Ru2RhNi2 (R3m)

This crystal was built from Ru2RhCo2 (R3m; itself made from Ru by substitution) by replacing Co by Ni.

PBEsol: plane-wave DFT (Quantum ESPRESSO), gave the structure
SevenNet-0: machine-learned potential, relaxed for itself

Computing times, on virtual CPUs of a shared Intel Xeon (Granite Rapids) server
Method | k-points | One run
PBEsol (Quantum ESPRESSO) | 15×15×15 | 6 min on 8 CPUs
r2SCAN (our DFT code) | 15×15×15 | not given
SevenNet-0 | n/a | under 1 s on 1 CPU
One run is the wall time to compute the 5-atom cell from scratch, at fixed geometry with those k-points, plus any analysis of its bands, orbitals and charges, which differs between methods.

The properties listed below are for a state with no moment on Ni. The density of states is a broadened average over interpolated bands, and can be 20% or more from the value at the Fermi level itself.

Property | Method and value
Formation energy (eV/atom) | PBEsol gives 0.138, SevenNet-0 gives 0.110
Volume per atom (Å³) | PBEsol gives 12.36, SevenNet-0 gives 12.90
Bulk modulus (GPa) | SevenNet-0 gives 239
Density of states at E_F (states/eV per atom) | PBEsol gives 1.44

It has no band gap in PBEsol, and the states at the Fermi level are mainly Ni d and Ru d.

At 0 K, SevenNet-0 finds no imaginary vibration in a supercell of 80 atoms. In PBEsol it is unstable against its elements.

The crystal is trigonal (R3m). Its primitive cell in JSON:
{"lattice_angstrom": [[1.3083, 2.266, 0.0], [-1.3083, 2.266, 0.0], [0.0, -1.5107, 10.4251]], "species": ["Ni", "Ni", "Ru", "Ru", "Rh"], "fractional": [[0.9983, 0.9983, 0.9949], [0.2009, 0.2009, 0.6027], [0.8014, 0.8014, 0.4043], [0.6002, 0.6002, 0.8006], [0.3992, 0.3992, 0.1975]]}